Computed properties of IrRh2Ni2Al5 (P4/mmm)

The starting structure is that of NiAl (Pm-3m), with 2/5 of the Ni replaced by Rh and 1/5 of the Ni replaced by Ir in one ordered arrangement.

How was it computed?
The geometry is from r2SCAN (VASP, 450 eV cutoff) under symmetry constraints. Values from PBEsol (VASP) and the machine-learned potential PET-OMat-S follow a separate relaxation.

Computing times, on virtual CPUs of a shared Intel Xeon server
Method | k-points | One run
r2SCAN (VASP) | 11×11×2 | 3.4 min on 2 CPUs
PBEsol (VASP) | 11×11×2 | 2.1 min on 1 CPU
PET-OMat-S | n/a | under 1 s on 1 CPU
One run is the wall time to compute the 10-atom cell from scratch, at fixed geometry with those k-points, plus any analysis of its bands, orbitals and charges, which differs between methods.

The properties listed below are for a state with no moment on Ni. The density of states is a broadened average over interpolated bands, and can be 20% or more from the value at the Fermi level itself.

Where are the atoms?
The crystal is tetragonal (P4/mmm). Its primitive cell in extended XYZ format, in Å:
10
Lattice="2.9495 0 0 0 2.9495 0 0 0 14.593" pbc="T T T"
Al 1.475 1.475 0
Al 1.475 1.475 3.011
Al 1.475 1.475 5.765
Al 1.475 1.475 8.828
Al 1.475 1.475 11.582
Ni 0 0 4.38
Ni 0 0 10.213
Rh 0 0 13.089
Rh 0 0 1.504
Ir 0 0 7.296

What does the calculation predict?
Property | r2SCAN | PBEsol | PET-OMat-S
Formation energy (eV/atom) | −0.945 | −0.885 | −0.872
Volume per atom (Å³) | 12.70 | 12.66 | 12.99
Bulk modulus (GPa) | n/a | 203 | 183
Density of states at E_F (states/eV per atom) | 0.41 | 0.42 | n/a
Shear modulus (GPa) | n/a | 86 | 81
Debye temperature from elasticity (K) | n/a | 455 | 443
Highest phonon at Γ (cm⁻¹) | n/a | 415 | 400

It has no band gap in r2SCAN, and the states at the Fermi level are mainly Ni d and Rh d.

What is known of its stability?
At 0 K, PBEsol finds no imaginary vibration at the zone centre.